Crystal record: Mg4SnSiO8 (P2/m)

This crystal was derived from Zn4SnSiO8 (P2/m; itself made from Cd2SnO4 by substitution) by replacing Zn by Mg.

We optimised the atoms and lattice with plane-wave PBE in GPAW, keeping the symmetry. For comparison we relaxed it with the machine-learned potential MACE-MPA-0.

Computing times, on virtual CPUs of a shared server
Method | k-points | Work | Runs | Total CPU time
PBE (GPAW) | 6×10×3 | 5 cells of 14 atoms, relaxed | 35 | 12 h
MACE-MPA-0 | n/a | 5 cells of 14 atoms, relaxed, some with phonons and elastic constants | 250 | 3.4 min
This crystal was computed as one of a series. A total includes any relaxation, mostly from another method's geometry, and further runs for band edges, spin states, other properties or references, whose cells and meshes can differ.

Method | Band gap (eV) | Formation energy (eV/atom) | Volume per atom (Å³) | Bulk modulus (GPa)
PBE | 3.41 | −2.391 | 10.33 | n/a
MACE-MPA-0 | n/a | −2.561 | 10.41 | 144

In PBE the gap is direct; the valence edge is mainly O p; the conduction edge is mainly O s and Sn s.

At 0 K, MACE-MPA-0 finds no imaginary vibration in a supercell of 56 atoms.

data_Mg4SnSiO8
_symmetry_space_group_name_H-M 'P2/m'
_symmetry_Int_Tables_number 10
_cell_length_a 5.13
_cell_length_b 2.974
_cell_length_c 9.485
_cell_angle_alpha 90
_cell_angle_beta 92.32
_cell_angle_gamma 90
loop_
_atom_site_label
_atom_site_fract_x
_atom_site_fract_y
_atom_site_fract_z
O1 0.1902 0 0.8072
O2 0.3188 0 0.3383
O3 0.2962 0.5 0.5632
O4 0.2323 0.5 0.0854
Si1 0.5 0 0.5
Mg1 0.0362 0.5 0.315
Mg2 0.5378 0.5 0.2214
Sn1 0 0 0

Si has 6 O at 1.76 to 1.93 Å; Sn has 6 O at 2.05 to 2.11 Å.